Relaxed structures: BaS

In BaS, every S atom was replaced by O, Se or Te. Each began in the structure of BaS, and the atoms and the lattice relaxed within its symmetry.

BaO (Fm-3m), relaxed in r2SCAN (GPAW):
{"group": "Fm-3m", "cell": {"a": 5.571}, "sites": [["Ba", "4a", 0, 0, 0], ["O", "4b", 0, 0, 0.5]]}
